Relaxed structures: In3AlAs4

One point defect at a time was put into In3AlAs4: Al vacancy (site 1 of 2); As-on-Al antisite (site 2 of 2); As vacancy (site 2 of 8). The perfect cell has 32 atoms. Its lattice was held, and the atoms relaxed.

In3AlAs4 (Pm), relaxed in PBEsol:
{"group": "Pm", "cell": {"a": 8.465, "b": 4.232, "c": 11.936, "beta": 90.0}, "sites": [["Al", "1a", 0.497, 0, 0.3788], ["Al", "1b", 0.2543, 0.5, 0.6197], ["As", "1a", 0.2517, 0, 0.7324], ["As", "1a", 0.2613, 0, 0.258], ["As", "1a", 0.7395, 0, 0.262], ["As", "1a", 0.7495, 0, 0.7481], ["As", "1b", 0.0009, 0.5, 0.002], ["As", "1b", 0.0102, 0.5, 0.508], ["As", "1b", 0.4884, 0.5, 0.4923], ["As", "1b", 0.4988, 0.5, 0.9982], ["In", "1a", 0.0036, 0, 0.3799], ["In", "1a", 0.006, 0, 0.8707], ["In", "1a", 0.495, 0, 0.87], ["In", "1b", 0.2531, 0.5, 0.1293], ["In", "1b", 0.7442, 0.5, 0.6206], ["In", "1b", 0.7465, 0.5, 0.13]]}

A neutral Al vacancy (site 1 of 2) in In3AlAs4 (Pm), 32-atom cell, relaxed in PBEsol:
31
Lattice="0 -8.463 0 8.4645 0 -0.0002 -0.0003 -4.2315 11.9355" pbc="T T T"
As 0.052 -8.438 0.052
As 0.052 -4.257 0.052
In 6.35 -8.392 1.587
In 2.184 -8.349 1.632
In 2.184 -4.346 1.632
In 6.35 -4.303 1.587
As 2.187 -2.116 3.054
As 6.245 -2.116 3.093
As 6.15 -6.347 3.236
As 2.517 -6.347 3.386
In 0.057 -6.347 4.453
In 0.002 -2.116 4.52
Al 4.185 -2.116 4.501
As 4.076 -8.436 5.762
As 4.076 -4.259 5.762
As 0.052 -8.445 6.048
As 0.052 -4.25 6.048
In 6.21 -8.442 7.33
In 6.21 -4.253 7.33
Al 2.153 -8.476 7.352
Al 2.153 -4.218 7.352
As 2.12 -10.579 8.743
As 2.13 -6.347 8.714
As 6.319 -10.579 8.885
As 6.351 -6.347 8.924
In 0.027 -10.579 10.368
In 4.186 -10.579 10.389
In 0.079 -6.347 10.408
In 4.18 -6.347 10.38
As 4.237 -8.461 11.934
As 4.237 -4.233 11.934

A neutral As-on-Al antisite (site 2 of 2) in In3AlAs4 (Pm), 32-atom cell, relaxed in PBEsol:
32
Lattice="0 -8.463 0 8.4645 0 -0.0002 -0.0003 -4.2315 11.9355" pbc="T T T"
As 8.461 -8.463 0.045
As 0.02 -4.232 0.014
In 2.138 -8.463 1.541
In 2.142 -4.232 1.547
In 6.322 -4.232 1.536
In 6.311 -8.463 1.563
As 2.219 -6.352 3.078
As 6.266 -6.347 3.125
As 2.219 -2.111 3.078
As 6.266 -2.116 3.125
In 0.041 -6.338 4.522
Al 4.213 -6.336 4.508
In 0.041 -2.125 4.522
Al 4.213 -2.127 4.508
As 4.148 -4.232 5.849
As 4.204 -8.463 5.861
As 0.068 -4.232 6.044
As 0.064 -8.463 6.069
Al 2.152 -4.232 7.315
As 2.155 -8.463 7.449
In 6.302 -8.463 7.445
In 6.292 -4.232 7.403
As 2.116 -10.711 8.763
As 2.116 -6.215 8.763
As 6.338 -10.59 8.934
As 6.338 -6.336 8.934
In 0.028 -10.592 10.407
In 4.192 -10.586 10.391
In 0.028 -6.334 10.407
In 4.192 -6.34 10.391
As 4.21 -8.463 11.904
As 4.219 -4.232 11.924

A neutral As vacancy (site 2 of 8) in In3AlAs4 (Pm), 32-atom cell, relaxed in PBEsol:
31
Lattice="0 -8.463 0 8.4645 0 -0.0002 -0.0003 -4.2315 11.9355" pbc="T T T"
As 0.05 0 0.002
In 2.645 -4.232 1.002
In 6.333 -8.463 1.453
In 2.171 -8.463 1.605
In 6.77 -4.232 1.783
As 2.261 -6.195 2.921
As 2.261 -2.268 2.921
As 6.273 -6.396 3.129
As 6.273 -2.067 3.129
In 0.112 -6.277 4.506
Al 4.162 -6.328 4.488
In 0.112 -2.186 4.506
Al 4.162 -2.135 4.488
As 4.117 -8.463 5.836
As 4.089 -4.232 5.884
As 0.093 -8.463 5.985
As 8.462 -4.232 6.162
Al 2.129 -8.463 7.383
In 6.294 -8.463 7.398
Al 2.125 -4.232 7.436
In 6.153 -4.232 7.555
As 2.108 -10.554 8.766
As 2.108 -6.372 8.766
As 6.143 -10.511 9.047
As 6.143 -6.415 9.047
In 8.423 -10.597 10.33
In 8.423 -6.329 10.33
In 3.998 -10.329 10.683
In 3.998 -6.597 10.683
As 0.159 -8.463 11.877
As 4.188 -4.232 11.887
